Ta4AsP3 (C2)

This crystal was derived from NbAs (I41md) by replacing Nb by Ta, then replacing 75% of the As by P in an ordered pattern.

Method
Structure relaxed by PBEsol in the program GPAW. Relaxed separately: the machine-learned potential PET-OMAD-S.

Computing times, on virtual CPUs of a shared server
Method | k-points | One run
PBEsol (GPAW) | 6×6×6 | 3 min on 2 CPUs
HSE06 (VASP) | 3×3×3 | not given
PET-OMAD-S | n/a | under 1 s on 1 CPU
One run is the wall time to compute the 8-atom cell from scratch, at fixed geometry with those k-points, plus any analysis of its bands, orbitals and charges, which differs between methods.

The formation energy's elemental references include orthorhombic P.

Structure
The crystal is monoclinic (C2). Its primitive cell in POSCAR format:
Ta4AsP3
1.0
3.3574 -3.3341 0
3.3571 3.3339 0
-1.6787 1.6671 5.6788
P As Ta
3 1 4
Direct
0.0805 0.0022 0.1652
0.5847 0.4978 0.1652
0.0818 0.75 0.6635
0.5843 0.25 0.6685
0.0082 0.5056 0.005
0.4968 0.9944 0.005
0.4977 0.75 0.4955
0.9981 0.25 0.4961

Properties
Property | Method and value
Formation energy (eV/atom) | PBEsol gives −0.912, PET-OMAD-S gives −0.912
Volume per atom (Å³) | PBEsol gives 15.89, PET-OMAD-S gives 15.86
Bulk modulus (GPa) | PET-OMAD-S gives 197

It has no band gap in PBEsol.

Stability
At 0 K, PET-OMAD-S finds no imaginary vibration in a supercell of 64 atoms. Its PBEsol energy of mixing from TaAs and TaP in the I41md structure is +11 meV/atom.